Ta5NbW2C8 (Fmm2)

This crystal was derived from Nb3WN4 (Pmm2; itself made from NbN by substitution) by replacing 83.3% of the Nb by Ta in an ordered pattern, then replacing N by C.

Method
The geometry is from PBEsol (VASP, 520 eV cutoff) under symmetry constraints. Values from the machine-learned potential PET-OMAD-S follow a separate relaxation.

Computing times, on virtual CPUs of a shared server
Method | k-points | One run
PBEsol (VASP) | 7×7×7 | 3.3 min on 6 CPUs
r2SCAN+rVV10 (VASP) | 7×7×7 | 4.6 min on 12 CPUs
PET-OMAD-S | n/a | under 1 s on 1 CPU
One run is the wall time to compute the 16-atom cell from scratch, at fixed geometry with those k-points, plus any analysis of its bands, orbitals and charges, which differs between methods.

The density of states is a broadened average over interpolated bands, and can be 20% or more from the value at the Fermi level itself. The formation energy's elemental references include diamond-cubic C.

Structure
data_Ta5NbW2C8
_symmetry_space_group_name_H-M 'Fmm2'
_symmetry_Int_Tables_number 42
_cell_length_a 5.981
_cell_length_b 11.421
_cell_length_c 10.365
_cell_angle_alpha 90
_cell_angle_beta 90
_cell_angle_gamma 90
loop_
_atom_site_label
_atom_site_fract_x
_atom_site_fract_y
_atom_site_fract_z
C1 0 0.13 0.3356
C2 0 0.3698 0.3362
C3 0.2491 0.1247 0.0808
Ta1 0.2502 0 0.4173
Ta2 0 0.2501 0.1653
Ta3 0 0 0.167
Nb1 0 0 0.6672
W1 0.25 0.25 0.417

Stability
At 0 K, PET-OMAD-S finds no imaginary vibration at the zone centre.

Properties
Method | Formation energy (eV/atom) | Volume per atom (Å³) | Bulk modulus (GPa) | Density of states within 0.4 eV of E_F (states/eV per atom)
PBEsol | −0.234 | 11.06 | n/a | 0.63
PET-OMAD-S | −0.270 | 11.04 | 290 | n/a

It has no band gap in PBEsol.